Relaxed structures: Ag4CuNiIn2

In Ag4CuNiIn2, every Ni atom was replaced by Pd or Au. Each began in the structure of Ag4CuNiIn2, and the atoms and the lattice relaxed within its symmetry.

Ag4CuNiIn2 (Pmm2), relaxed in r2SCAN (our DFT code):
{"group": "Pmm2", "cell": {"a": 4.631, "b": 5.602, "c": 5.114}, "sites": [["Ag", "2g", 0, 0.2494, 0.8462], ["Ag", "2h", 0.5, 0.2484, 0.1572], ["Cu", "1b", 0, 0.5, 0.3302], ["In", "1a", 0, 0, 0.3654], ["In", "1d", 0.5, 0.5, 0.6476], ["Ni", "1c", 0.5, 0, 0.6501]]}

Ag4CuNiIn2 (Pmm2), relaxed in vdW-DF-C09 (SIESTA):
{"group": "Pmm2", "cell": {"a": 4.624, "b": 5.608, "c": 5.09}, "sites": [["Ag", "2g", 0, 0.2497, 0.8461], ["Ag", "2h", 0.5, 0.248, 0.1565], ["Cu", "1b", 0, 0.5, 0.3234], ["In", "1a", 0, 0, 0.3645], ["In", "1d", 0.5, 0.5, 0.6476], ["Ni", "1c", 0.5, 0, 0.6592]]}

Ag4CuPdIn2 (Pmm2), relaxed in r2SCAN (our DFT code):
{"group": "Pmm2", "cell": {"a": 4.697, "b": 5.66, "c": 5.161}, "sites": [["Ag", "2g", 0, 0.2531, 0.8492], ["Ag", "2h", 0.5, 0.2521, 0.1558], ["Cu", "1b", 0, 0.5, 0.3353], ["In", "1a", 0, 0, 0.3561], ["In", "1d", 0.5, 0.5, 0.6455], ["Pd", "1c", 0.5, 0, 0.6531]]}

Ag4CuPdIn2 (Pmm2), relaxed in vdW-DF-C09 (SIESTA):
{"group": "Pmm2", "cell": {"a": 4.68, "b": 5.66, "c": 5.134}, "sites": [["Ag", "2g", 0, 0.2528, 0.8488], ["Ag", "2h", 0.5, 0.2514, 0.1564], ["Cu", "1b", 0, 0.5, 0.3277], ["In", "1a", 0, 0, 0.3564], ["In", "1d", 0.5, 0.5, 0.6467], ["Pd", "1c", 0.5, 0, 0.6588]]}

Ag4CuAuIn2 (Pmm2), relaxed in r2SCAN (our DFT code):
{"group": "Pmm2", "cell": {"a": 4.694, "b": 5.833, "c": 5.163}, "sites": [["Ag", "2g", 0, 0.2577, 0.8444], ["Ag", "2h", 0.5, 0.2561, 0.1622], ["Au", "1c", 0.5, 0, 0.6697], ["Cu", "1b", 0, 0.5, 0.3295], ["In", "1a", 0, 0, 0.3422], ["In", "1d", 0.5, 0.5, 0.6453]]}

Ag4CuAuIn2 (Pmm2), relaxed in vdW-DF-C09 (SIESTA):
{"group": "Pmm2", "cell": {"a": 4.691, "b": 5.831, "c": 5.132}, "sites": [["Ag", "2g", 0, 0.2576, 0.8437], ["Ag", "2h", 0.5, 0.2557, 0.1629], ["Au", "1c", 0.5, 0, 0.6747], ["Cu", "1b", 0, 0.5, 0.3237], ["In", "1a", 0, 0, 0.3411], ["In", "1d", 0.5, 0.5, 0.6473]]}

Ag4CuAuIn2 (Pmm2), held on the lattice of Ag4CuNiIn2, relaxed in PBE (our DFT code):
{"group": "Pmm2", "cell": {"a": 4.681, "b": 5.676, "c": 5.173}, "sites": [["Ag", "2g", 0, 0.256, 0.8457], ["Ag", "2h", 0.5, 0.2545, 0.1608], ["Au", "1c", 0.5, 0, 0.6681], ["Cu", "1b", 0, 0.5, 0.3313], ["In", "1a", 0, 0, 0.3432], ["In", "1d", 0.5, 0.5, 0.6445]]}

Ag4CuAuIn2 (Pmm2), held on the lattice of Ag4CuNiIn2, relaxed in r2SCAN (our DFT code):
{"group": "Pmm2", "cell": {"a": 4.631, "b": 5.602, "c": 5.114}, "sites": [["Ag", "2g", 0, 0.2562, 0.8465], ["Ag", "2h", 0.5, 0.2548, 0.1599], ["Au", "1c", 0.5, 0, 0.6663], ["Cu", "1b", 0, 0.5, 0.334], ["In", "1a", 0, 0, 0.3434], ["In", "1d", 0.5, 0.5, 0.6437]]}

Ag4CuAuIn2 (Pmm2), held on the lattice of Ag4CuNiIn2, relaxed in vdW-DF-C09 (SIESTA):
{"group": "Pmm2", "cell": {"a": 4.624, "b": 5.609, "c": 5.09}, "sites": [["Ag", "2g", 0, 0.2563, 0.8463], ["Ag", "2h", 0.5, 0.2547, 0.1602], ["Au", "1c", 0.5, 0, 0.6706], ["Cu", "1b", 0, 0.5, 0.3286], ["In", "1a", 0, 0, 0.3427], ["In", "1d", 0.5, 0.5, 0.645]]}
